Relaxed structures: PbFCl

In strained PbFCl, one F atom in 8 was replaced by O or Se. All runs used one cell of 24 atoms, in which the atoms and the lattice normal to the strained plane relaxed.

PbFCl (Pmmn), under -2% of biaxial strain in the (100) plane, relaxed in PBEsol:
{"group": "Pmmn", "origin": 2, "cell": {"a": 3.987, "b": 4.157, "c": 7.05}, "sites": [["Cl", "2b", 0.25, 0.75, 0.6467], ["F", "2a", 0.25, 0.25, 0.0014], ["Pb", "2b", 0.25, 0.75, 0.2092]]}

O substituting for F in PbFCl (Pmmn), under -2% of biaxial strain in the (100) plane, 1 in 8, spin-polarized, relaxed in PBEsol:
{"group": "Fmm2", "cell": {"a": 8.278, "b": 15.947, "c": 14.099}, "sites": [["Cl", "8b", 0.25, 0.25, 0.0494], ["Cl", "8c", 0, 0.1257, 0.1974], ["Cl", "8c", 0, 0.1268, 0.699], ["Cl", "8d", 0.2499, 0, 0.0529], ["F", "4a", 0, 0, 0.8761], ["F", "8c", 0, 0.2475, 0.3737], ["F", "16e", 0.249, 0.1265, 0.8762], ["O", "4a", 0, 0, 0.3775], ["Pb", "8b", 0.25, 0.25, 0.2676], ["Pb", "8c", 0, 0.1189, 0.4756], ["Pb", "8c", 0, 0.1268, 0.9783], ["Pb", "8d", 0.2394, 0, 0.2769]]}

Se substituting for F in PbFCl (Pmmn), under -2% of biaxial strain in the (100) plane, 1 in 8, spin-polarized, relaxed in PBEsol:
24
Lattice="0 7.0268 -4.3235 0 7.0723 4.3935 7.9737 0.0227 4.3585" pbc="T T T"
Pb 0.178 5.408 -2.338
F 1.924 7.03 -2.133
Cl 0.058 9.55 -2.137
F 3.903 7.025 -0.054
Cl 1.917 4.593 -0.023
Pb 1.968 8.467 0.049
Cl 2.042 11.642 0.012
F 0.006 7.121 0.28
Pb 3.78 5.43 2.021
F 2.034 7.053 2.225
Cl 3.9 9.573 2.222
Pb 3.998 12.651 2.212
Cl 3.885 2.494 2.25
Se 5.966 7.137 2.322
Cl 0.073 9.544 2.285
Pb 5.966 1.613 4.252
F 0.055 7.047 4.304
Pb 1.99 8.49 4.408
Cl 5.966 11.643 4.388
Cl 5.966 4.597 4.469
F 3.952 7.143 4.639
Pb 5.966 8.658 4.686
Pb 7.934 5.625 6.535
F 5.966 7.098 6.647
